Orthorhombic Li5VO4 from first principles

The starting structure is that of Na5MnO4 (Pmn21), with Mn replaced by V, and Na replaced by Li.

VASP relaxed the atoms and the lattice in PBE+U, with PBE PAW potentials (Li_sv, O, V_pv), a 520 eV cutoff, Gaussian smearing of 0.05 eV, U = 3.25 eV on V d and 3×5×5 k-points along the computed cell's own vectors. r2SCAN was run once at that geometry, with no U, from the same starting spins. The spins are collinear and spin–orbit coupling is left out, so no moment has an orbital part. An atom's moment is the part within a sphere round it, so the atoms' moments needn't add up to the cell's. In a test, such moments on V to Ni lay typically 0.2 to 0.4 μB from measured ordered moments. In a test, a search of spin orders like the one below ended with antiparallel spins for three in four known antiferromagnets, and with parallel ones for seven in eight ferromagnets.

Computing times, on virtual CPUs of a shared Intel Xeon server
Method | k-points | Work | Runs | Total CPU time
PBE+U (VASP) | 3×5×5 | 1 cell of 20 atoms, relaxed | 6 | 36 min
r2SCAN (VASP) | 3×5×5 | 1 cell of 20 atoms, fixed geometry | 1 | 28 min
A total includes any relaxation, mostly from another method's geometry, and further runs for band edges, spin states, other properties or references, whose cells and meshes can differ.

A machine-learned potential finds that the relaxed structure, once disturbed, distorts and gains about 16 meV per atom or more. The PBE+U formation energy is against the pure elements, each relaxed by the same method but with no U on V. It includes the fitted corrections of Wang et al. (2021) that the Materials Project uses: −0.687 eV for each O and −1.700 eV for each V. In a test on known compounds, such values lay typically 0.05 eV per atom from measured enthalpies, and over 0.18 in one case of ten. It doesn't show whether the crystal is stable against other compounds.

The crystal is orthorhombic (Pmn21). Its 20-atom cell in JSON:
{"lattice_angstrom": [[7.3576, 0.0, 0.0], [0.0, 5.1003, 0.0], [0.0, 0.0, 5.1238]], "species": ["Li", "Li", "Li", "Li", "Li", "Li", "Li", "Li", "Li", "Li", "O", "O", "O", "O", "O", "O", "O", "O", "V", "V"], "fractional": [[0.5, 0.6665, 0.2245], [0.0, 0.3335, 0.7245], [0.6812, 0.5823, 0.7773], [0.1812, 0.4177, 0.2773], [0.3188, 0.5823, 0.7773], [0.8188, 0.4177, 0.2773], [0.1859, 0.9083, 0.4514], [0.8141, 0.9083, 0.4514], [0.6859, 0.0917, 0.9514], [0.3141, 0.0917, 0.9514], [0.5, 0.7907, 0.5899], [0.0, 0.2093, 0.0899], [0.5, 0.2834, 0.1267], [0.0, 0.7166, 0.6267], [0.7416, 0.2463, 0.608], [0.7584, 0.7537, 0.108], [0.2416, 0.7537, 0.108], [0.2584, 0.2463, 0.608], [0.5, 0.1601, 0.478], [0.0, 0.8399, 0.978]]}

Spin moments in μB, in the same order of atoms:
PBE+U: 0.00 0.00 0.00 0.00 0.00 0.00 0.00 0.00 0.00 0.00 0.00 0.00 0.00 0.00 0.00 0.00 0.00 0.00 1.84 −1.84
r2SCAN: 0.00 0.00 0.00 0.00 0.00 0.00 0.00 0.00 0.00 0.00 0.01 −0.01 0.00 0.00 0.00 0.00 0.00 0.00 1.76 −1.76

Net spin moment of the 20-atom cell: PBE+U gives 0.00 μB, r2SCAN gives 0.00 μB
Formation energy: PBE+U gives −2.163 eV/atom
Volume: PBE+U gives 9.61 Å³ per atom

In PBE+U the state given has antiparallel spins that cancel, and a gap at the computed k-points. Its spins started with sizes of 3 μB on V. The crystal was first relaxed from a start with parallel spins, and one other pattern of signs was then tried at that geometry. That lay 3 meV per atom of V below the first state, so it was relaxed in its turn and is the one given. The first had parallel spins, with a net moment of 4.00 μB for this cell. So small a difference leaves the true order open. The relaxation kept the symmetry of the atoms and their starting spins. Any distortions of under 0.02 Å were then averaged out.